Sc3RuAl3Sn2 (P-62m)

The starting structure is a calculated one from the Alexandria database (agm002328495).

Method
r2SCAN: meta-GGA DFT (our DFT code), gave the structure
HSE06: hybrid DFT (our DFT code), at the r2SCAN geometry
PBEsol: plane-wave DFT (our DFT code), relaxed for itself
MACE-MPA-0: machine-learned potential, relaxed for itself

Computing times, on virtual CPUs of a shared AMD EPYC server
Method | k-points | One run
r2SCAN (our DFT code) | 5×5×7 | 30 s on 1 CPU
PBEsol (our DFT code) | 5×5×7 | 25 s on 1 CPU
OFR2 (VASP) | 5×5×7 | not given
r2SCAN+rVV10 (VASP) | 5×5×7 | not given
HSE06 (our DFT code) | 5×5×7 | 60 s on 4 CPUs
HISS (our DFT code) | 5×5×7 | 66 s on 4 CPUs
MACE-MPA-0 | n/a | under 1 s on 1 CPU
PBEsol+DMFT (w2dynamics) | 10×6×6 | not given
One run is the wall time to compute the 9-atom cell from scratch, at fixed geometry with those k-points, plus any analysis of its bands, orbitals and charges, which differs between methods. DMFT's k-points and times are for primitive cells, which can have fewer atoms, and one run covers its bands and all the iterations of its loop.

HSE06 tends to make a metal's bands too wide and its moments too large, so a GGA is often nearer to measurement. The density of states is a broadened average over interpolated bands, and can be 20% or more from the value at the Fermi level itself.

Structure
The crystal is hexagonal (P-62m). Its primitive cell in extended XYZ format, in Å:
9
Lattice="6.9744 0 0 -3.4872 6.04 0 0 0 4.1841" pbc="T T T"
Al 5.421 0 2.092
Al 0.776 1.345 2.092
Al -2.711 4.695 2.092
Sc 2.748 0 0
Sc 2.113 3.66 0
Sc -1.374 2.38 0
Ru 0 0 0
Sn 0 4.027 2.092
Sn 3.487 2.013 2.092

Stability
At 0 K, r2SCAN finds no imaginary vibration in a supercell of 108 atoms.

Properties
Property | r2SCAN | HSE06 | PBEsol | MACE-MPA-0
Formation energy (eV/atom) | −0.695 | n/a | −0.655 | −0.593
Volume per atom (Å³) | 19.58 | n/a | 19.14 | 19.64
Bulk modulus (GPa) | n/a | n/a | 93 | 77
Density of states at E_F (states/eV per atom) | 0.27 | 0.20 | 0.34 | n/a
Shear modulus (GPa) | n/a | n/a | 57 | 46
Debye temperature from elasticity (K) | n/a | n/a | 405 | 363
Highest phonon at Γ (cm⁻¹) | n/a | n/a | 374 | 336

It has no band gap in r2SCAN. It has none in HSE06 or HISS either. Dynamical mean-field theory (PBEsol+DMFT in w2dynamics; U = 4.7 eV and J = 0.62 eV on Ru d) describes the paramagnet at 600 K. Such results depend on U and J. The paramagnet is a Fermi liquid. It has a mass enhancement of 1.0 and no large unscreened d moment.